Relaxed structures: InAl2As3

Films of InAl2As3 with (010) faces were cut to different thicknesses. Each has the bulk's composition, and bare surfaces. Indices refer to the conventional cell of the ordered crystal (Imm2). On the cubic axes of the simpler crystal in which Al and In aren't told apart, (010) is of the type {110}. The in-plane lattice was held at the bulk's, and all atoms relaxed.

InAl2As3 (Imm2), relaxed in PBE:
{"group": "Imm2", "cell": {"a": 4.151, "b": 12.448, "c": 5.875}, "sites": [["Al", "4d", 0, 0.169, 0], ["As", "2a", 0, 0, 0.7781], ["As", "4d", 0, 0.3247, 0.7363], ["In", "2b", 0, 0.5, 0.9993]]}

The (010) surface of InAl2As3 (Imm2), 6.2 Å film, relaxed in PBE:
6
Lattice="4.1511 0 0 0 5.8748 0 0 0 17.3652" pbc="T T F"
As 0 1.542 6.275
Al 2.076 2.694 6.971
In 0 0.277 8.683
As 2.076 4.469 8.683
Al 2.076 2.694 10.394
As 0 1.542 11.09

The (010) surface of InAl2As3 (Imm2), 12.4 Å film, relaxed in PBE:
12
Lattice="4.1511 0 0 0 5.8748 0 0 0 23.5891" pbc="T T F"
As 0 1.486 6.252
Al 2.076 2.586 7.029
In 0 0.124 8.571
As 2.076 4.357 8.716
As 0 1.631 10.818
Al 2.076 3.034 10.826
Al 0 0.096 12.763
As 2.076 4.568 12.771
As 0 1.42 14.873
In 2.076 3.061 15.018
Al 0 5.524 16.56
As 2.076 4.423 17.337

The (010) surface of InAl2As3 (Imm2), 18.7 Å film, relaxed in PBE:
18
Lattice="4.1511 0 0 0 5.8748 0 0 0 29.8129" pbc="T T F"
As 0 1.447 6.259
Al 2.076 2.553 7.024
In 0 0.096 8.586
As 2.076 4.327 8.705
As 0 1.599 10.837
Al 2.076 3.001 10.808
As 2.076 4.554 12.735
Al 0 0.068 12.793
As 0 1.365 14.906
In 2.076 3.002 14.906
Al 0 0.068 17.02
As 2.076 4.554 17.078
As 0 1.599 18.976
Al 2.076 3.001 19.005
As 2.076 4.327 21.108
In 0 0.096 21.227
Al 2.076 2.553 22.789
As 0 1.447 23.554
